Relaxed structures: Mg4HfAg5

Films of Mg4HfAg5 with (101) faces were cut to different thicknesses. Each has the bulk's composition, and bare surfaces. Indices refer to the conventional cell of the ordered crystal (P4/mmm). On the cubic axes of the simpler crystal in which Mg and Hf aren't told apart, (101) is of the type {510}. The in-plane lattice was held at the bulk's, and all atoms relaxed.

The (101) surface of Mg4HfAg5 (P4/mmm), 6.3 Å film, relaxed in r2SCAN:
20
Lattice="17.9903 0 0 0 3.2122 0 0 0 18.6472" pbc="T T F"
Mg 10.055 0 6.299
Mg 13.885 0 6.746
Ag 1.979 1.606 6.922
Ag 5.027 1.606 7.466
Ag 8.106 1.606 7.645
Ag 11.789 1.606 7.768
Hf 17.743 0 7.949
Ag 15.349 1.606 8.467
Mg 3.146 0 8.882
Mg 6.437 0 9.291
Mg 9.866 0 9.356
Mg 13.157 0 9.765
Ag 0.954 1.606 10.18
Hf 16.55 0 10.699
Ag 4.514 1.606 10.879
Ag 8.198 1.606 11.003
Ag 11.277 1.606 11.182
Ag 14.325 1.606 11.725
Mg 2.419 0 11.901
Mg 6.248 0 12.348

The (101) surface of Mg4HfAg5 (P4/mmm), 6.3 Å film, relaxed in PBEsol:
20
Lattice="17.9877 0 0 0 3.1797 0 0 0 18.6472" pbc="T T F"
Mg 10.261 0 6.428
Ag 1.643 1.59 6.78
Mg 13.842 0 6.991
Ag 5.23 1.59 7.394
Ag 8.184 1.59 7.552
Hf 17.512 0 7.899
Ag 11.823 1.59 8.111
Mg 3.169 0 8.51
Ag 15.238 1.59 8.748
Mg 6.546 0 9.229
Mg 9.755 0 9.418
Ag 1.063 1.59 9.899
Mg 13.132 0 10.137
Ag 4.478 1.59 10.537
Hf 16.777 0 10.748
Ag 8.117 1.59 11.095
Ag 11.071 1.59 11.254
Mg 2.459 0 11.656
Ag 14.658 1.59 11.867
Mg 6.04 0 12.219

The (101) surface of Mg4HfAg5 (P4/mmm), 9.4 Å film, relaxed in r2SCAN:
30
Lattice="17.9903 0 0 0 3.2122 0 0 0 21.777" pbc="T T F"
Mg 10.199 0 6.314
Ag 1.69 1.606 6.884
Mg 13.918 0 7.02
Ag 5.002 1.606 7.23
Ag 8.113 1.606 7.403
Ag 11.765 1.606 7.982
Hf 17.582 0 8.138
Mg 3.181 0 8.66
Ag 15.26 1.606 8.841
Mg 6.429 0 9.033
Mg 9.653 0 9.319
Mg 13.08 0 9.959
Ag 1.221 1.606 10.021
Ag 4.652 1.606 10.615
Hf 16.866 0 10.888
Ag 7.871 1.606 10.888
Ag 11.089 1.606 11.162
Mg 2.661 0 11.817
Ag 14.52 1.606 11.756
Mg 6.088 0 12.458
Mg 9.312 0 12.744
Ag 0.481 1.606 12.936
Mg 12.56 0 13.117
Hf 16.149 0 13.639
Ag 3.976 1.606 13.795
Ag 7.628 1.606 14.374
Ag 10.739 1.606 14.547
Mg 1.823 0 14.757
Ag 14.051 1.606 14.893
Mg 5.542 0 15.463

The (101) surface of Mg4HfAg5 (P4/mmm), 9.4 Å film, relaxed in PBEsol:
30
Lattice="17.9877 0 0 0 3.1797 0 0 0 21.777" pbc="T T F"
Mg 10.135 0 6.32
Mg 13.928 0 7.029
Ag 1.744 1.59 6.953
Ag 4.971 1.59 7.267
Ag 8.045 1.59 7.409
Ag 11.74 1.59 7.982
Hf 17.612 0 8.145
Mg 3.193 0 8.725
Ag 15.293 1.59 8.858
Mg 6.403 0 9.058
Mg 9.618 0 9.296
Mg 13.092 0 9.937
Ag 1.21 1.59 10.037
Ag 4.659 1.59 10.675
Hf 16.863 0 10.888
Ag 7.869 1.59 10.888
Ag 11.08 1.59 11.102
Ag 14.529 1.59 11.739
Mg 2.647 0 11.84
Mg 6.121 0 12.481
Mg 9.335 0 12.719
Ag 0.446 1.59 12.919
Mg 12.546 0 13.052
Hf 16.114 0 13.632
Ag 3.998 1.59 13.795
Ag 7.694 1.59 14.368
Ag 10.768 1.59 14.51
Mg 1.811 0 14.748
Ag 13.995 1.59 14.824
Mg 5.604 0 15.457
